Crystal record: La6P5S (C2/m)

The starting structure is a calculated one from the Alexandria database (agm006124522).

Method
We optimised the atoms and lattice with plane-wave r2SCAN in our DFT code, keeping the symmetry. For comparison we relaxed it with PBEsol (our DFT code) and the machine-learned potential MACE-MPA-0.

Computing times, on virtual CPUs of a shared AMD EPYC server
Method | k-points | One run
r2SCAN (our DFT code) | 6×6×5 | 2.6 min on 1 CPU
PBEsol (our DFT code) | 6×6×5 | 96 s on 1 CPU
r2SCAN+D4 (our DFT code) | 6×6×5 | 86 s on 1 CPU
HSE06 (our DFT code) | 6×6×5 | 3.2 min on 8 CPUs
HSE03 (our DFT code) | 6×6×5 | 2.7 min on 8 CPUs
MACE-MPA-0 | n/a | under 1 s on 1 CPU
One run is the wall time to compute the 12-atom cell from scratch, at fixed geometry with those k-points, plus any analysis of its bands, orbitals and charges, which differs between methods.

The formation energy's elemental references include orthorhombic P and the S8 molecule. The density of states is a broadened average over interpolated bands, and can be 20% or more from the value at the Fermi level itself.

Structure
data_La6P5S
_symmetry_space_group_name_H-M 'C2/m'
_symmetry_Int_Tables_number 12
_cell_length_a 7.396
_cell_length_b 12.811
_cell_length_c 7.398
_cell_angle_alpha 90
_cell_angle_beta 109.46
_cell_angle_gamma 90
loop_
_atom_site_label
_atom_site_fract_x
_atom_site_fract_y
_atom_site_fract_z
P1 0 0 0
P2 0 0.3339 0
P3 0 0.1669 0.5
S1 0 0.5 0.5
La1 0.7523 0 0.2477
La2 0.2479 0.1682 0.2482

Properties
Property | Method and value
Formation energy (eV/atom) | r2SCAN gives −1.976, PBEsol gives −1.716, MACE-MPA-0 gives −1.732
Volume per atom (Å³) | r2SCAN gives 27.54, PBEsol gives 26.36, MACE-MPA-0 gives 27.43
Bulk modulus (GPa) | PBEsol gives 81, MACE-MPA-0 gives 73
Density of states within 0.4 eV of E_F (states/eV per atom) | r2SCAN gives 0.20, PBEsol gives 0.21

It has no band gap in r2SCAN, and the states at the Fermi level are mainly La d. It has none in HSE06 or HSE03 either. r2SCAN in the program GPAW has no result, as it didn't converge within the allowed steps.

Stability
At 0 K, PBEsol finds no imaginary vibration at the zone centre.